Relaxed structures: Cd3ZnS3Se

In Cd3ZnS3Se, one Zn atom in 4 was replaced by Al, In or Au. All runs used one cell of 32 atoms, in which the atoms and the lattice relaxed.

Al substituting for Zn in Cd3ZnS3Se (Ima2), 1 in 4, relaxed in PBEsol:
32
Lattice="4.0825 -0.0271 -7.0903 4.0856 -6.7036 2.3781 -8.1998 -6.6995 -4.6957" pbc="T T T"
Cd -2.038 -6.668 -8.237
Cd -0.036 -10.118 -7.079
Se -4.126 -7.698 -7.09
S -0.019 -7.518 -6.907
S -2.179 -10.867 -5.957
S 2.128 -10.863 -5.971
S 2.142 -0.839 -5.985
Cd -2.088 -3.48 -5.933
Cd 2.059 -3.377 -5.934
Al -0.068 -6.705 -4.757
Cd -4.066 -6.655 -4.714
Cd 4.157 -6.662 -4.723
S -0.01 -4.402 -4.732
S 4.074 -4.162 -4.615
Se -6.249 -7.517 -3.592
S -1.905 -7.506 -3.631
Se 1.908 -7.527 -3.616
Cd -2.072 -10.105 -3.544
Zn 4.087 -3.454 -2.377
Zn -4.095 -3.438 -2.368
S -4.105 -11.035 -2.344
Cd -0.007 -3.363 -2.346
S -0.001 -0.825 -2.263
S -0.029 -10.848 -2.225
S -2.16 -4.143 -1.251
S 2.143 -4.149 -1.261
Cd -2.091 -6.651 -1.202
Cd 6.069 -6.693 -1.223
Cd 2.083 -6.648 -1.12
Se -0.026 -7.688 -0.008
Cd 2.057 -3.428 1.175
Zn 4.024 -6.691 2.32

In substituting for Zn in Cd3ZnS3Se (Ima2), 1 in 4, relaxed in PBEsol:
32
Lattice="4.1024 -0.0273 -7.1248 4.099 -6.7401 2.3859 -8.2326 -6.7408 -4.7144" pbc="T T T"
Cd -2.059 -6.72 -8.321
S -0.02 -7.667 -7.156
Cd -0.034 -10.225 -7.147
Se -4.133 -7.744 -7.117
S -2.183 -10.939 -5.982
S 2.133 -10.94 -6.001
Cd -2.092 -3.494 -5.958
Cd 2.088 -3.341 -5.971
S 2.183 -0.811 -6.007
In -0.078 -6.741 -4.786
Cd -4.13 -6.707 -4.725
Cd 4.212 -6.691 -4.748
S 0.017 -4.191 -4.741
S 4.094 -4.181 -4.642
Se -6.316 -7.579 -3.631
Cd -2.109 -10.211 -3.542
S -2.102 -7.653 -3.541
Se 2.073 -7.614 -3.544
S -4.152 -11.136 -2.371
Zn -4.11 -3.457 -2.376
Zn 4.106 -3.472 -2.389
Cd -0.005 -3.327 -2.337
S 0.021 -0.797 -2.251
S -0.032 -10.926 -2.239
S -2.159 -4.162 -1.25
S 2.15 -4.168 -1.264
Cd -2.093 -6.683 -1.203
Cd 6.105 -6.731 -1.226
Cd 2.109 -6.677 -1.095
Se -0.018 -7.726 -0.004
Cd 2.057 -3.445 1.174
Zn 4.034 -6.728 2.325

Au substituting for Zn in Cd3ZnS3Se (Ima2), 1 in 4, relaxed in PBEsol:
32
Lattice="4.0531 -0.0269 -7.0391 4.0501 -6.6696 2.3575 -8.2628 -6.7748 -4.7317" pbc="T T T"
S -2.014 -4.235 -8.316
Cd -2.086 -6.751 -8.246
Cd -0.118 -10.154 -7.094
Se -4.191 -7.762 -7.093
S -0.096 -7.636 -7.031
S -2.264 -10.922 -5.971
S 2.129 -0.823 -5.952
Cd -2.101 -3.469 -5.906
Cd 2.027 -3.351 -5.917
Au -0.242 -6.575 -4.824
Cd -4.129 -6.738 -4.699
Cd 4.065 -6.681 -4.674
S -0.019 -4.188 -4.704
S -4.144 -4.221 -4.616
S 4.034 -4.167 -4.595
Cd -2.156 -10.141 -3.556
Se -6.347 -7.592 -3.648
S -2.082 -7.623 -3.583
Se 1.855 -7.53 -3.612
S -4.19 -11.099 -2.393
Zn -4.12 -3.482 -2.382
Zn 4.058 -3.442 -2.359
Cd -0.038 -3.337 -2.331
S -0.008 -0.808 -2.239
S -2.178 -4.195 -1.261
S 2.11 -4.154 -1.254
Cd -2.157 -6.724 -1.239
Cd 2.049 -6.668 -1.173
Cd 6.036 -6.667 -1.209
Se -0.059 -7.695 -0.028
Cd 2.043 -3.418 1.167
Zn 3.983 -6.648 2.296
